Relaxed structures: Bi2O3

In Bi2O3, every Bi atom was replaced by In or Sb. Each began in the structure of Bi2O3, and the atoms and the lattice relaxed within its symmetry.

Bi2O3 (P21/c), relaxed in LDA (VASP):
{"group": "P2_1/c", "cell": {"a": 5.82, "b": 7.954, "c": 7.328, "beta": 112.24}, "sites": [["Bi", "4e", 0.0196, 0.1906, 0.3681], ["Bi", "4e", 0.4586, 0.5466, 0.7244], ["O", "4e", 0.2281, 0.5336, 0.9857], ["O", "4e", 0.2647, 0.5507, 0.377], ["O", "4e", 0.2765, 0.2053, 0.2067]]}

In2O3 (Pmma), unstable to distortion according to a learned potential, relaxed in PBEsol (our DFT code):
{"group": "Pmma", "cell": {"a": 7.473, "b": 3.391, "c": 5.216}, "sites": [["In", "2d", 0, 0.5, 0.5], ["In", "2e", 0.25, 0, 0.04], ["O", "2f", 0.25, 0.5, 0.2781], ["O", "4i", 0.0548, 0, 0.7496]]}

In2O3 (Pmma), unstable to distortion according to a learned potential, relaxed in r2SCAN (our DFT code):
{"group": "Pmma", "cell": {"a": 7.496, "b": 3.383, "c": 5.214}, "sites": [["In", "2d", 0, 0.5, 0.5], ["In", "2e", 0.25, 0, 0.0396], ["O", "2f", 0.25, 0.5, 0.2782], ["O", "4i", 0.0561, 0, 0.7493]]}

Sb2O3 (P21/c), relaxed in PBEsol (our DFT code) (doubtful):
{"group": "P2_1/c", "cell": {"a": 5.527, "b": 8.789, "c": 7.4, "beta": 113.78}, "sites": [["O", "4e", 0.2402, 0.521, 0.0073], ["O", "4e", 0.2655, 0.156, 0.2081], ["O", "4e", 0.2673, 0.5334, 0.3695], ["Sb", "4e", 0.0149, 0.1555, 0.3518], ["Sb", "4e", 0.4434, 0.5427, 0.716]]}

Sb2O3 (P21/c), relaxed in LDA (VASP):
{"group": "P2_1/c", "cell": {"a": 5.543, "b": 8.196, "c": 7.266, "beta": 113.62}, "sites": [["O", "4e", 0.2358, 0.5251, 0.0043], ["O", "4e", 0.2679, 0.5361, 0.3724], ["O", "4e", 0.2703, 0.1715, 0.2109], ["Sb", "4e", 0.0134, 0.1682, 0.3548], ["Sb", "4e", 0.4453, 0.5457, 0.7169]]}
